Relaxed structures: In2GaAl2P5

Films of In2GaAl2P5 with (11-20) faces were cut to different thicknesses. Each has the bulk's composition, and bare surfaces. Indices refer to the conventional cell of the ordered crystal (R3m). The in-plane lattice was held at the bulk's, and all atoms relaxed.

The (11-20) surface of In2GaAl2P5 (R3m), 4.0 Å film, relaxed in PBEsol:
20
Lattice="16.4353 0 0 -0.9621 6.8199 0 0 0 14.9882" pbc="T T F"
P 7.066 4.315 6.16
P 0.25 5.695 6.159
P 10.762 0.189 6.395
P 3.932 1.505 6.382
P 13.572 2.843 6.372
In 6.19 2.222 7.225
In 15.813 3.599 7.216
Al 9.057 4.945 7.196
Ga 2.259 6.252 7.181
Al 12.816 0.829 7.278
Al 12.335 4.239 7.711
In 16.294 0.19 7.772
Al 9.538 1.535 7.792
Ga 2.74 2.842 7.808
In 5.709 5.631 7.764
P 10.281 3.599 8.593
P 3.451 4.915 8.606
P 13.091 6.253 8.616
P 7.547 0.905 8.828
P 0.731 2.285 8.829

The (11-20) surface of In2GaAl2P5 (R3m), 6.0 Å film, relaxed in PBEsol:
30
Lattice="16.4353 0 0 -0.9621 6.8199 0 0 0 16.9764" pbc="T T F"
P 6.904 4.535 6.167
P 0.112 5.859 6.172
P 10.65 0.321 6.392
P 3.765 1.663 6.362
P 13.361 3.016 6.376
In 6.192 2.21 6.748
In 15.789 3.546 6.762
Al 9.069 4.948 6.911
Ga 2.276 6.272 6.904
Al 12.842 0.818 6.955
P 7.53 0.947 8.488
Al 9.889 1.204 8.488
P 0.708 2.281 8.488
Ga 3.07 2.54 8.488
P 10.238 3.607 8.488
Al 12.625 3.893 8.488
P 3.45 4.938 8.488
In 6.012 5.304 8.488
P 13.093 6.279 8.488
In -0.786 6.634 8.488
Al 12.842 0.818 10.021
Al 9.069 4.948 10.066
Ga 2.276 6.272 10.072
In 6.192 2.21 10.229
In 15.789 3.546 10.214
P 10.65 0.321 10.585
P 3.765 1.663 10.615
P 13.361 3.016 10.6
P 6.904 4.535 10.809
P 0.112 5.859 10.805

The (11-20) surface of In2GaAl2P5 (R3m), 8.0 Å film, relaxed in PBEsol:
40
Lattice="16.4353 0 0 -0.9621 6.8199 0 0 0 18.9647" pbc="T T F"
P 6.948 4.51 6.091
P 0.113 5.854 6.096
P 10.625 0.331 6.42
P 3.756 1.67 6.396
P 13.378 3.009 6.391
In 6.16 2.266 6.866
In 15.774 3.603 6.877
Al 9.037 4.98 7.023
Ga 2.213 6.303 6.992
Al 12.778 0.865 7.096
In 5.922 5.379 8.263
In -0.886 6.713 8.288
Al 9.807 1.276 8.418
Ga 3.009 2.619 8.43
Al 12.597 3.959 8.405
P 10.23 3.648 8.549
P 3.405 4.991 8.519
P 7.466 0.986 8.564
P 0.668 2.321 8.556
P 13.032 6.325 8.556
P 10.711 0.238 10.416
P 3.886 1.582 10.445
P 13.513 2.915 10.408
P 6.985 4.396 10.401
P 0.187 5.731 10.409
Al 9.326 4.686 10.546
Ga 2.528 6.028 10.535
Al 13.078 0.549 10.56
In 6.403 1.97 10.702
In -0.405 3.304 10.677
Al 9.518 1.57 11.941
Al 12.297 4.275 11.869
Ga 2.694 2.893 11.973
In 16.256 0.193 12.088
In 5.679 5.676 12.099
P 10.144 3.741 12.544
P 3.275 5.08 12.569
P 12.897 6.419 12.574
P 7.429 1.101 12.874
P 0.594 2.444 12.868
